Relaxed structures: Cu2As

The amount of P in Cu2As was varied, by putting it in place of one As atom in cells of 24 and 12 atoms. In each cell the atoms and the lattice relaxed.

Cu2As (P4/nmm), relaxed in r2SCAN+rVV10 (VASP):
{"group": "P4/nmm", "origin": 2, "cell": {"a": 3.765, "c": 5.869}, "sites": [["As", "2c", 0.25, 0.25, 0.2864], ["Cu", "2a", 0.25, 0.75, 0], ["Cu", "2c", 0.25, 0.25, 0.6986]]}

P substituting for As in Cu2As (P4/nmm), 12.5% P, relaxed in PBEsol (VASP):
{"group": "I4mm", "cell": {"a": 7.465, "c": 11.691}, "sites": [["As", "2a", 0, 0, 0.8549], ["As", "4b", 0, 0.5, 0.3532], ["As", "8c", 0.2499, 0.2499, 0.6448], ["Cu", "2a", 0, 0, 0.1633], ["Cu", "2a", 0, 0, 0.6506], ["Cu", "4b", 0, 0.5, 0.1469], ["Cu", "8c", 0.2447, 0.2447, 0.3495], ["Cu", "8d", 0, 0.247, 0.4982], ["Cu", "8d", 0, 0.248, 0.9996], ["P", "2a", 0, 0, 0.3628]]}

P substituting for As in Cu2As (P4/nmm), 25% P, relaxed in PBEsol (VASP):
12
Lattice="3.7187 3.7187 0 3.7187 -3.7187 0 -3.7187 0 -5.8247" pbc="T T T"
As 0 -1.859 -4.148
Cu 1.859 0 -4.092
As 0 1.859 -4.148
Cu -1.859 0 -3.947
Cu 3.719 -1.859 -1.767
Cu 3.719 1.859 -1.767
As 1.859 0 -1.707
P 5.578 0 -1.609
Cu 1.859 -1.87 -0.028
Cu -0.01 0 -0.028
Cu 3.729 0 -0.028
Cu 1.859 1.87 -0.028

P substituting for As in Cu2As (P4/nmm), 25% P, relaxed in r2SCAN+rVV10 (VASP):
12
Lattice="3.734 3.734 0 3.734 -3.734 0 -3.734 0 -5.84" pbc="T T T"
As 0 -1.867 -4.18
As 0 1.867 -4.18
Cu 1.867 0 -4.082
Cu -1.867 0 -3.938
Cu 3.734 -1.867 -1.788
Cu 3.734 1.867 -1.788
As 1.867 0 -1.688
P 5.601 0 -1.597
Cu 1.867 -1.88 -0.03
Cu -0.013 0 -0.03
Cu 3.747 0 -0.03
Cu 1.867 1.88 -0.03
